Relaxed structures: NiZn

One point defect at a time was put into NiZn: Ni vacancy; Zn-on-Ni antisite. The perfect cell has 32 atoms. Its lattice was held, and the atoms relaxed.

A neutral Ni vacancy in NiZn (P4/mmm), 32-atom cell, relaxed in PBE (VASP):
{"group": "I4/mmm", "cell": {"a": 7.679, "c": 13.131}, "sites": [["Ni", "2b", 0, 0, 0.5], ["Ni", "4c", 0, 0.5, 0], ["Ni", "4d", 0, 0.5, 0.25], ["Ni", "4e", 0, 0, 0.2493], ["Ni", "8f", 0.25, 0.25, 0.25], ["Ni", "8h", 0.2451, 0.2451, 0.5], ["Zn", "16n", 0, 0.2461, 0.1214], ["Zn", "16n", 0, 0.2508, 0.374]]}

A neutral Zn-on-Ni antisite in NiZn (P4/mmm), 32-atom cell, relaxed in PBE (VASP):
{"group": "I4/mmm", "cell": {"a": 7.679, "c": 13.131}, "sites": [["Ni", "2b", 0, 0, 0.5], ["Ni", "4c", 0, 0.5, 0], ["Ni", "4d", 0, 0.5, 0.25], ["Ni", "4e", 0, 0, 0.2505], ["Ni", "8f", 0.25, 0.25, 0.25], ["Ni", "8h", 0.2463, 0.2463, 0], ["Zn", "2a", 0, 0, 0], ["Zn", "16n", 0, 0.2494, 0.3759], ["Zn", "16n", 0, 0.2551, 0.1288]]}
